W2IrCu (Pmm2)

This crystal was built from Mo2IrCu (Pmm2; itself made from MoPt by substitution) by replacing Mo by W.

We optimised the atoms and lattice with plane-wave PBE in VASP, keeping the symmetry. For comparison we relaxed it with the machine-learned potential SevenNet-0.

Computing times, on virtual CPUs of a shared server
Method | k-points | One run
PBE (VASP) | 14×9×8 | 2.5 min on 1 CPU
SCAN (VASP) | 14×9×8 | 7.8 min on 2 CPUs
SevenNet-0 | n/a | under 1 s on 1 CPU
One run is the wall time to compute the 4-atom cell from scratch, at fixed geometry with those k-points, plus any analysis of its bands, orbitals and charges, which differs between methods.

The plasma energy is the unscreened one, from the bands' slopes on the Fermi surface, which was sampled on a fine grid of its own, and not on the k-mesh. It is not the plasmon's energy, which is shifted by transitions between bands. Among metals that have been measured, Drude fits to optical data mostly come within 10% of such values for simple and noble metals. They are up to about 40% lower for transition metals and their compounds, and lower still for strongly correlated ones. The mean over directions is a root mean square. Spin-orbit coupling can matter with Ir and W: in tests on metals with 5d elements, it lowered the plasma energy by 5% typically and 17% at most. The product ρλ of resistivity and mean free path follows from the Fermi surface alone, which was sampled on a fine grid of its own, and not on the k-mesh. It assumes one mean free path λ for all electrons, and gives neither ρ nor λ by itself. The smaller it is, the less resistivity a thin film's or wire's surfaces add. As a guide to real films it is rough: among metals that have been measured, fits to resistivity against thickness match it for some, and are larger for most, at times tenfold. The mean over directions is a harmonic one. Spin-orbit coupling can matter with Ir and W: in tests on W and Pt, it raised ρλ by 10 to 25%.

Property | Method and value
Formation energy (eV/atom) | PBE gives 0.018, SevenNet-0 gives −0.081
Volume per atom (Å³) | PBE gives 14.68, SevenNet-0 gives 14.53
Drude plasma energy (mean over directions), in eV | PBE gives 4.85
Resistivity times mean free path, ρλ (mean over directions), in 10⁻¹⁶ Ω m² | PBE gives 9.88

It has no band gap in PBE.

At 0 K, SevenNet-0 finds no imaginary vibration in a supercell of 64 atoms.

data_W2IrCu
_symmetry_space_group_name_H-M 'Pmm2'
_symmetry_Int_Tables_number 25
_cell_length_a 2.75
_cell_length_b 4.422
_cell_length_c 4.828
_cell_angle_alpha 90
_cell_angle_beta 90
_cell_angle_gamma 90
loop_
_atom_site_label
_atom_site_fract_x
_atom_site_fract_y
_atom_site_fract_z
Cu1 0.5 0.5 0.6662
W1 0 0 0.8273
W2 0 0.5 0.1636
Ir1 0.5 0 0.3429